Relaxed structures: Cd2ZnSe3

In Cd2ZnSe3, one Zn atom in 6 (site 2 of 2) was replaced by Li, Mg or Al. All runs used one cell of 36 atoms, in which the atoms and the lattice relaxed.

Li substituting for Zn (site 2 of 2) in Cd2ZnSe3 (P3m1), 1 in 6, relaxed in PBEsol (GPAW):
{"group": "P31m", "cell": {"a": 7.235, "c": 20.717}, "sites": [["Cd", "1a", 0, 0, 0.0004], ["Cd", "2b", "1/3", "2/3", 0.002], ["Cd", "3c", 0, 0.3288, 0.8271], ["Cd", "3c", 0, 0.332, 0.1757], ["Cd", "3c", 0, 0.3378, 0.504], ["Li", "1a", 0, 0, 0.6573], ["Se", "1a", 0, 0, 0.1269], ["Se", "1a", 0, 0, 0.4566], ["Se", "1a", 0, 0, 0.7791], ["Se", "2b", "1/3", "2/3", 0.1282], ["Se", "2b", "1/3", "2/3", 0.4532], ["Se", "2b", "1/3", "2/3", 0.7805], ["Se", "3c", 0, 0.3321, 0.3021], ["Se", "3c", 0, 0.3345, 0.9541], ["Se", "3c", 0, 0.3484, 0.6285], ["Zn", "1a", 0, 0, 0.3389], ["Zn", "2b", "1/3", "2/3", 0.336], ["Zn", "2b", "1/3", "2/3", 0.6607]]}

Mg substituting for Zn (site 2 of 2) in Cd2ZnSe3 (P3m1), 1 in 6, relaxed in PBEsol (GPAW):
{"group": "P31m", "cell": {"a": 7.265, "c": 20.713}, "sites": [["Cd", "1a", 0, 0, 0.0003], ["Cd", "2b", "1/3", "2/3", 0.0023], ["Cd", "3c", 0, 0.3319, 0.1749], ["Cd", "3c", 0, 0.3355, 0.8288], ["Cd", "3c", 0, 0.3364, 0.5002], ["Mg", "1a", 0, 0, 0.6614], ["Se", "1a", 0, 0, 0.1271], ["Se", "1a", 0, 0, 0.4554], ["Se", "1a", 0, 0, 0.7849], ["Se", "2b", "1/3", "2/3", 0.1287], ["Se", "2b", "1/3", "2/3", 0.4528], ["Se", "2b", "1/3", "2/3", 0.7811], ["Se", "3c", 0, 0.3324, 0.3019], ["Se", "3c", 0, 0.3348, 0.9552], ["Se", "3c", 0, 0.3474, 0.6269], ["Zn", "1a", 0, 0, 0.337], ["Zn", "2b", "1/3", "2/3", 0.335], ["Zn", "2b", "1/3", "2/3", 0.6629]]}

Al substituting for Zn (site 2 of 2) in Cd2ZnSe3 (P3m1), 1 in 6, relaxed in PBEsol (GPAW):
{"group": "P31m", "cell": {"a": 7.268, "c": 20.767}, "sites": [["Al", "1a", 0, 0, 0.6627], ["Cd", "1a", 0, 0, 0.0033], ["Cd", "2b", "1/3", "2/3", 0.0016], ["Cd", "3c", 0, 0.3311, 0.4991], ["Cd", "3c", 0, 0.3345, 0.175], ["Cd", "3c", 0, 0.3365, 0.8294], ["Se", "1a", 0, 0, 0.1291], ["Se", "1a", 0, 0, 0.4525], ["Se", "1a", 0, 0, 0.7795], ["Se", "2b", "1/3", "2/3", 0.1278], ["Se", "2b", "1/3", "2/3", 0.4547], ["Se", "2b", "1/3", "2/3", 0.7811], ["Se", "3c", 0, 0.3276, 0.628], ["Se", "3c", 0, 0.3319, 0.9547], ["Se", "3c", 0, 0.3341, 0.3021], ["Zn", "1a", 0, 0, 0.3337], ["Zn", "2b", "1/3", "2/3", 0.3355], ["Zn", "2b", "1/3", "2/3", 0.6638]]}
